Relaxed structures: La2W2O9

In La2W2O9, one La atom in 4 (site 1 of 2) was replaced by Na, Mo or Ta. All runs used one cell of 26 atoms, in which the atoms and the lattice relaxed.

Na substituting for La (site 1 of 2) in La2W2O9 (P-1), 1 in 4, spin-polarized, relaxed in HSE06:
26
Lattice="-7.1175 0.1036 -0.0682 -0.8487 -2.4517 -6.7881 -0.4932 -7.4798 0.018" pbc="T T T"
O -5.727 -8.348 -6.562
O -2.627 -6.035 -6.436
O -6.327 -3.379 -6.308
W -3.267 -4.666 -5.394
O -8.171 -8.702 -5.224
La -3.42 -8.126 -5.11
O -4.046 -2.891 -5.134
W -6.196 -2.143 -5.024
Na -6.908 -6.189 -4.653
O -4.486 -5.662 -4.624
O -1.889 -4.324 -4.354
O -5.635 -8.34 -4.044
O -6.509 -3.045 -3.502
O -1.972 -6.865 -3.392
O -2.691 -1.641 -2.72
O -6.628 -5.607 -2.371
O -3.937 -4.095 -2.006
La -1.318 -3.913 -2.004
W -2.229 -7.687 -1.854
O -4.325 -6.899 -1.852
La -5.019 -1.687 -1.773
O -0.307 -1.211 -1.585
W -5.284 -5.069 -1.341
O -2.062 -6.277 -0.697
O -6.197 -3.671 -0.663
O -2.794 -1.292 -0.272

Na substituting for La (site 1 of 2) in La2W2O9 (P-1), 1 in 4, spin-polarized, relaxed in PBEsol:
26
Lattice="-7.0446 0.039 -0.0652 -0.8593 -2.4381 -6.7652 -0.5541 -7.3741 0.0017" pbc="T T T"
O -5.735 -8.331 -6.519
O -2.577 -6.002 -6.363
O -6.299 -3.49 -6.266
O -8.208 -8.668 -5.262
W -3.253 -4.62 -5.343
La -3.479 -8.014 -5.077
O -4.054 -2.865 -5.089
W -6.147 -2.19 -5.023
Na -6.982 -5.997 -4.794
O -4.477 -5.64 -4.576
O -1.853 -4.254 -4.314
O -5.699 -8.211 -4.055
O -6.434 -3.05 -3.456
O -2.015 -6.798 -3.396
O -2.698 -1.679 -2.733
O -6.625 -5.562 -2.457
O -3.906 -4.082 -2.086
La -1.306 -3.773 -1.966
W -2.325 -7.566 -1.827
O -4.338 -6.879 -1.81
La -4.982 -1.718 -1.768
O -0.365 -1.285 -1.531
W -5.228 -5.121 -1.443
O -2.072 -6.162 -0.685
O -6.112 -3.734 -0.636
O -2.783 -1.362 -0.299

Na substituting for La (site 1 of 2) in La2W2O9 (P-1), 1 in 4, spin-polarized, relaxed in r2SCAN:
26
Lattice="-7.1036 0.0776 -0.0764 -0.8638 -2.4471 -6.7798 -0.5187 -7.429 0.0069" pbc="T T T"
O -5.737 -8.404 -6.599
O -2.633 -6.007 -6.409
O -6.33 -3.49 -6.252
W -3.276 -4.629 -5.362
O -8.222 -8.716 -5.278
La -3.465 -8.067 -5.101
O -4.073 -2.879 -5.077
W -6.205 -2.182 -5.018
Na -6.965 -6.03 -4.784
O -4.487 -5.648 -4.583
O -1.861 -4.283 -4.356
O -5.713 -8.258 -4.083
O -6.501 -3.041 -3.46
O -1.975 -6.82 -3.405
O -2.697 -1.644 -2.727
O -6.643 -5.597 -2.447
O -3.944 -4.08 -2.074
La -1.34 -3.873 -1.983
W -2.267 -7.612 -1.849
O -4.334 -6.886 -1.847
La -5.024 -1.685 -1.766
O -0.334 -1.224 -1.536
W -5.274 -5.104 -1.425
O -2.063 -6.184 -0.713
O -6.166 -3.739 -0.628
O -2.791 -1.3 -0.278

Mo substituting for La (site 1 of 2) in La2W2O9 (P-1), 1 in 4, spin-polarized, relaxed in HSE06:
26
Lattice="-6.9042 -0.0173 -0.1118 -0.9046 -2.5104 -7.0009 -0.5973 -7.4173 -0.0603" pbc="T T T"
O -5.497 -8.237 -6.773
O -6.423 -3.154 -6.771
O -2.821 -6.26 -6.549
W -3.512 -4.786 -5.71
O -7.763 -8.183 -5.543
W -5.994 -2.207 -5.355
La -3.373 -8.274 -5.282
O -4.213 -2.917 -5.201
O -4.893 -5.684 -4.987
O -2.146 -4.46 -4.653
Mo -6.832 -6.611 -4.356
O -5.697 -8.206 -4.132
O -6.659 -3.082 -3.968
O -1.766 -6.85 -3.36
O -2.588 -1.73 -2.958
O -6.438 -5.664 -2.586
O -4.222 -6.948 -2.056
O -3.718 -4.201 -2.119
La -1.297 -3.73 -2.077
W -2.363 -7.725 -1.881
La -4.849 -1.769 -1.873
O -0.397 -1.466 -1.61
W -4.995 -5.237 -1.465
O -6.018 -3.788 -0.986
O -1.993 -6.567 -0.569
O -2.81 -1.548 -0.427

Mo substituting for La (site 1 of 2) in La2W2O9 (P-1), 1 in 4, spin-polarized, relaxed in PBEsol:
26
Lattice="-6.7908 -0.0907 -0.0653 -0.8709 -2.5119 -6.9231 -0.6657 -7.4288 -0.0453" pbc="T T T"
O -6.29 -3.169 -6.697
O -5.385 -8.314 -6.648
O -2.874 -6.32 -6.508
W -3.467 -4.833 -5.595
O -7.677 -8.158 -5.511
W -5.858 -2.202 -5.279
La -3.362 -8.284 -5.173
O -4.084 -2.964 -5.045
O -4.91 -5.697 -4.903
O -1.99 -4.687 -4.579
Mo -6.835 -6.589 -4.329
O -5.688 -8.177 -4.038
O -6.56 -3.051 -3.869
O -1.733 -6.97 -3.285
O -2.551 -1.802 -2.917
O -6.417 -5.685 -2.556
O -3.706 -4.249 -2.141
La -1.304 -3.749 -2.052
O -4.239 -7.022 -2.018
W -2.406 -7.784 -1.793
La -4.8 -1.84 -1.85
O -0.393 -1.553 -1.499
W -4.962 -5.29 -1.426
O -5.965 -3.855 -0.861
O -1.998 -6.609 -0.491
O -2.801 -1.558 -0.376

Mo substituting for La (site 1 of 2) in La2W2O9 (P-1), 1 in 4, spin-polarized, relaxed in r2SCAN:
26
Lattice="-6.9012 -0.0306 -0.0825 -0.8798 -2.5256 -6.9704 -0.6109 -7.4071 -0.076" pbc="T T T"
O -5.458 -8.29 -6.737
O -6.394 -3.213 -6.704
O -2.806 -6.258 -6.527
W -3.478 -4.781 -5.657
O -7.754 -8.191 -5.564
La -3.359 -8.271 -5.26
W -5.972 -2.227 -5.303
O -4.183 -2.935 -5.101
O -4.878 -5.688 -4.951
O -2.065 -4.489 -4.619
Mo -6.851 -6.58 -4.382
O -5.717 -8.176 -4.108
O -6.63 -3.072 -3.88
O -1.774 -6.886 -3.404
O -2.579 -1.764 -2.932
O -6.466 -5.689 -2.576
O -4.232 -6.962 -2.073
O -3.746 -4.205 -2.137
La -1.309 -3.779 -2.058
W -2.365 -7.719 -1.887
La -4.858 -1.798 -1.859
O -0.396 -1.478 -1.558
W -5.008 -5.262 -1.462
O -6.03 -3.823 -0.927
O -1.982 -6.49 -0.624
O -2.809 -1.498 -0.385

Ta substituting for La (site 1 of 2) in La2W2O9 (P-1), 1 in 4, relaxed in HSE06:
26
Lattice="-7.0139 -0.3575 -0.0831 -0.9985 -2.696 -6.8135 -0.957 -7.4848 -0.2011" pbc="T T T"
O -7.077 -6.762 -6.944
O -6.048 -9.044 -6.683
O -2.687 -6.623 -6.362
O -6.513 -3.871 -6.408
O -8.555 -9.032 -5.676
W -3.502 -4.935 -5.555
La -4.055 -8.378 -5.295
Ta -7.957 -7.178 -5.347
W -6.074 -2.714 -5.189
O -4.753 -5.964 -4.937
O -1.748 -4.955 -4.776
O -4.138 -3.28 -4.842
O -6.563 -8.247 -4.378
O -2.188 -7.128 -3.55
O -6.523 -3.336 -3.534
O -2.747 -1.841 -2.969
O -4.662 -7.129 -2.351
O -6.946 -5.793 -2.122
La -1.589 -3.748 -2.089
W -2.82 -7.902 -2.026
O -4.078 -4.28 -1.916
La -5.107 -1.97 -1.876
W -5.302 -5.585 -1.51
O -0.502 -1.583 -1.487
O -2.569 -6.665 -0.771
O -2.898 -1.75 -0.491

Ta substituting for La (site 1 of 2) in La2W2O9 (P-1), 1 in 4, relaxed in PBEsol:
26
Lattice="-6.9753 -0.3229 -0.0783 -0.98 -2.6178 -6.7378 -0.9186 -7.4244 -0.1398" pbc="T T T"
O -7.004 -6.635 -6.87
O -5.983 -8.91 -6.581
O -2.65 -6.504 -6.251
O -6.461 -3.803 -6.338
O -8.494 -8.885 -5.57
W -3.461 -4.815 -5.444
La -4.025 -8.226 -5.152
Ta -7.885 -7.024 -5.235
W -6.06 -2.616 -5.112
O -4.725 -5.844 -4.805
O -1.7 -4.83 -4.668
O -4.122 -3.151 -4.747
O -6.487 -8.13 -4.276
O -2.109 -7.015 -3.461
O -6.515 -3.279 -3.471
O -2.678 -1.826 -2.936
O -4.604 -7.072 -2.325
O -6.898 -5.749 -2.124
La -1.548 -3.713 -2.02
W -2.745 -7.817 -1.935
O -4.024 -4.223 -1.93
La -5.042 -1.947 -1.853
W -5.254 -5.523 -1.486
O -0.453 -1.553 -1.432
O -2.542 -6.548 -0.679
O -2.875 -1.725 -0.466

Ta substituting for La (site 1 of 2) in La2W2O9 (P-1), 1 in 4, relaxed in r2SCAN:
26
Lattice="-7.034 -0.3349 -0.0787 -0.9915 -2.6446 -6.7678 -0.9377 -7.4501 -0.1588" pbc="T T T"
O -7.08 -6.689 -6.898
O -6.046 -8.981 -6.628
O -2.675 -6.532 -6.281
O -6.534 -3.845 -6.349
O -8.558 -8.935 -5.617
W -3.498 -4.846 -5.47
Ta -7.957 -7.066 -5.276
La -4.06 -8.28 -5.202
W -6.117 -2.654 -5.143
O -4.762 -5.872 -4.844
O -4.173 -3.184 -4.77
O -1.727 -4.859 -4.692
O -6.566 -8.153 -4.317
O -2.153 -7.059 -3.495
O -6.565 -3.298 -3.495
O -2.698 -1.841 -2.947
O -4.641 -7.105 -2.345
O -6.947 -5.796 -2.131
La -1.581 -3.766 -2.061
W -2.772 -7.853 -1.965
O -4.078 -4.255 -1.922
La -5.098 -1.954 -1.858
W -5.302 -5.568 -1.504
O -0.47 -1.557 -1.439
O -2.558 -6.569 -0.73
O -2.898 -1.712 -0.459
